Relaxed structures: KYIn2I5Cl

In KYIn2I5Cl, every Y atom was replaced by Sc, La or Bi. Each began in the structure of KYIn2I5Cl, and the atoms and the lattice relaxed within its symmetry.

KYIn2I5Cl (P1), relaxed in HISS (our DFT code):
10
Lattice="4.2553 2.4862 7.3374 -4.2087 2.6484 7.2515 0.1644 -4.77 7.1698" pbc="T T T"
In 0.084 -0.067 4.428
I -1.538 2.067 9.436
I -0.869 -2.269 9.574
I 2.548 0.503 9.55
Y 0 0.157 11.195
Cl -2.01 0.084 12.825
I 1.092 2.39 12.97
I 1.359 -1.797 13.086
K -3.912 -1.861 14.283
In 0.154 0.319 15.476

KYIn2I5Cl (P1), relaxed in LDA (CP2K):
10
Lattice="4.2394 2.4656 6.8262 -4.1102 2.5387 6.7286 0.1326 -4.5005 6.6105" pbc="T T T"
In 0.123 -0.096 4.135
I -1.562 2.028 8.641
I 2.547 0.572 8.733
I -0.883 -2.138 8.816
Y 0.056 0.242 10.36
Cl -1.872 0.306 12.059
I 1.221 2.402 12.08
I 1.303 -1.763 12.178
K -3.888 -1.63 13.057
In 0.16 0.396 14.478

KScIn2I5Cl (P1), relaxed in PBEsol (our DFT code):
10
Lattice="4.0923 2.3687 7.0081 -4.131 2.5657 6.9616 0.1542 -4.5721 6.8603" pbc="T T T"
In 0.105 -0.089 4.212
I -1.474 1.934 9.029
I 2.337 0.431 9.123
I -0.907 -2.125 9.21
Sc -0.046 0.165 10.749
Cl -1.952 0.144 12.262
I 1.045 2.294 12.372
I 1.222 -1.727 12.516
K -3.862 -1.733 13.7
In 0.077 0.339 14.854

KScIn2I5Cl (P1), relaxed in r2SCAN (our DFT code):
10
Lattice="4.2066 2.4356 7.1013 -4.1668 2.647 7.0047 0.2041 -4.6754 6.9162" pbc="T T T"
In 0.073 -0.086 4.329
I -1.495 1.942 9.102
I 2.43 0.534 9.203
I -0.77 -2.154 9.266
Sc 0.016 0.192 10.829
Cl -1.892 0.059 12.347
I 1.003 2.402 12.469
I 1.409 -1.657 12.602
K -3.836 -1.767 13.826
In 0.203 0.347 15.021

KScIn2I5Cl (P1), relaxed in LDA (CP2K):
10
Lattice="4.1871 2.4087 6.6878 -4.0692 2.5141 6.5871 0.1552 -4.4393 6.4779" pbc="T T T"
In 0.12 -0.109 4.074
I -1.481 1.92 8.49
I 2.403 0.542 8.55
I -0.83 -2.043 8.677
Sc 0.055 0.236 10.165
Cl -1.783 0.235 11.741
I 1.138 2.352 11.76
I 1.331 -1.661 11.872
K -3.813 -1.604 12.843
In 0.181 0.394 14.226

KLaIn2I5Cl (P1), relaxed in PBEsol (our DFT code):
10
Lattice="4.199 2.484 7.2584 -4.2341 2.5978 7.2376 0.0835 -4.7205 7.1233" pbc="T T T"
In 0.083 -0.062 4.346
I 2.609 0.459 9.447
I -1.646 2.218 9.358
I -1.07 -2.373 9.478
La -0.069 0.148 11.091
Cl -2.143 0.244 12.867
I 1.212 2.346 12.986
I 1.133 -1.954 13.109
K -4.039 -1.842 14.125
In -0.002 0.325 15.327

KLaIn2I5Cl (P1), relaxed in r2SCAN (our DFT code):
10
Lattice="4.3495 2.5539 7.3759 -4.2919 2.6915 7.2933 0.15 -4.7906 7.1804" pbc="T T T"
In 0.072 -0.043 4.437
I -1.663 2.247 9.446
I -0.943 -2.364 9.552
I 2.732 0.544 9.553
La 0.008 0.203 11.196
Cl -2.054 0.204 13.024
I 1.212 2.499 13.093
I 1.35 -1.877 13.209
K -4.034 -1.828 14.279
In 0.117 0.372 15.5

KLaIn2I5Cl (P1), relaxed in LDA (CP2K):
10
Lattice="4.2551 2.5125 6.9665 -4.1976 2.5807 6.9105 0.0919 -4.5708 6.7639" pbc="T T T"
In 0.11 -0.076 4.229
I -1.708 2.212 8.862
I -1.002 -2.28 8.987
I 2.684 0.569 8.959
La 0.002 0.243 10.551
Cl -2.021 0.372 12.393
I 1.266 2.442 12.433
I 1.196 -1.864 12.541
K -4.027 -1.662 13.325
In 0.07 0.416 14.741

KBiIn2I5Cl (P1), relaxed in PBEsol (our DFT code):
10
Lattice="4.1873 2.3673 7.1287 -4.3726 2.5253 7.1788 0.0498 -4.5939 7.0477" pbc="T T T"
In 0.066 -0.185 4.296
K 0.164 -4.217 6.811
I 2.36 0.381 9.184
I -1.765 2.087 9.267
I -1.182 -2.315 9.451
Bi -0.1 0.132 10.981
Cl -2.17 0.199 12.791
I 1.116 2.301 12.791
I 1.093 -1.913 12.92
In -0.147 0.288 15.135

KBiIn2I5Cl (P1), relaxed in r2SCAN (our DFT code):
10
Lattice="4.4372 2.5195 7.2145 -4.3492 2.5938 7.1293 0.1163 -4.6596 7.019" pbc="T T T"
In 0.067 -0.114 4.383
K 0.246 -4.274 6.8
I 2.602 0.564 9.209
I -1.73 2.096 9.258
I -0.969 -2.268 9.426
Bi 0.089 0.215 10.959
I 1.444 -1.805 12.832
Cl -1.94 0.166 12.836
I 1.183 2.478 12.763
In 0.048 0.334 15.166

KBiIn2I5Cl (P1), relaxed in HISS (our DFT code):
10
Lattice="4.3176 2.498 7.3044 -4.3216 2.581 7.2693 0.0766 -4.7408 7.1712" pbc="T T T"
In 0.066 -0.128 4.43
I 2.509 0.496 9.437
I -1.684 2.099 9.468
I -1.037 -2.311 9.609
Bi 0 0.141 11.171
Cl -2.065 0.087 12.957
I 1.087 2.372 12.984
I 1.317 -1.855 13.063
K -4.088 -1.811 14.249
In -0.022 0.279 15.414

KBiIn2I5Cl (P1), relaxed in LDA (CP2K) (doubtful: it relaxed to a cell whose proportions differ from the given one's by over 8%):
10
Lattice="4.2674 2.3444 6.8413 -4.3875 2.4579 6.8648 0.0491 -4.3912 6.7121" pbc="T T T"
In 0.068 -0.255 4.17
K 0.123 -3.912 6.317
I 2.405 0.438 8.674
I -1.905 2.067 8.804
I -1.139 -2.248 9
Bi -0.041 0.218 10.468
I 1.194 2.352 12.286
I 1.148 -1.84 12.368
Cl -2.051 0.316 12.356
In -0.073 0.332 14.61
